Relaxed structures: WGe2

Hydrostatic pressure was applied to WGe2. The atoms and the lattice relaxed at each pressure.

WGe2 (I4/mmm), relaxed in RPBE (GPAW):
{"group": "I4/mmm", "cell": {"a": 3.359, "c": 8.33}, "sites": [["Ge", "4e", 0, 0, 0.3375], ["W", "2a", 0, 0, 0]]}

WGe2 (I4/mmm), at 1.5 GPa, relaxed in PBEsol (VASP):
{"group": "I4/mmm", "cell": {"a": 3.298, "c": 8.174}, "sites": [["Ge", "4e", 0, 0, 0.337], ["W", "2a", 0, 0, 0]]}

WGe2 (I4/mmm), at 1.5 GPa, relaxed in r2SCAN (GPAW):
{"group": "I4/mmm", "cell": {"a": 3.314, "c": 8.16}, "sites": [["Ge", "4e", 0, 0, 0.3374], ["W", "2a", 0, 0, 0]]}

WGe2 (I4/mmm), at 1.5 GPa, relaxed in PBE (CP2K):
{"group": "I4/mmm", "cell": {"a": 3.339, "c": 8.299}, "sites": [["Ge", "4e", 0, 0, 0.3376], ["W", "2a", 0, 0, 0]]}

WGe2 (I4/mmm), at 3 GPa, relaxed in PBEsol (VASP):
{"group": "I4/mmm", "cell": {"a": 3.289, "c": 8.154}, "sites": [["Ge", "4e", 0, 0, 0.3368], ["W", "2a", 0, 0, 0]]}

WGe2 (I4/mmm), at 3 GPa, relaxed in r2SCAN (GPAW):
{"group": "I4/mmm", "cell": {"a": 3.306, "c": 8.141}, "sites": [["Ge", "4e", 0, 0, 0.3373], ["W", "2a", 0, 0, 0]]}

WGe2 (I4/mmm), at 3 GPa, relaxed in PBE (CP2K):
{"group": "I4/mmm", "cell": {"a": 3.329, "c": 8.276}, "sites": [["Ge", "4e", 0, 0, 0.3374], ["W", "2a", 0, 0, 0]]}

WGe2 (I4/mmm), at 4.5 GPa, relaxed in PBEsol (VASP):
{"group": "I4/mmm", "cell": {"a": 3.282, "c": 8.135}, "sites": [["Ge", "4e", 0, 0, 0.3367], ["W", "2a", 0, 0, 0]]}

WGe2 (I4/mmm), at 4.5 GPa, relaxed in RPBE (GPAW):
{"group": "I4/mmm", "cell": {"a": 3.33, "c": 8.261}, "sites": [["Ge", "4e", 0, 0, 0.337], ["W", "2a", 0, 0, 0]]}

WGe2 (I4/mmm), at 4.5 GPa, relaxed in r2SCAN (GPAW):
{"group": "I4/mmm", "cell": {"a": 3.298, "c": 8.123}, "sites": [["Ge", "4e", 0, 0, 0.3371], ["W", "2a", 0, 0, 0]]}

WGe2 (I4/mmm), at 4.5 GPa, relaxed in PBE (CP2K):
{"group": "I4/mmm", "cell": {"a": 3.321, "c": 8.254}, "sites": [["Ge", "4e", 0, 0, 0.3373], ["W", "2a", 0, 0, 0]]}
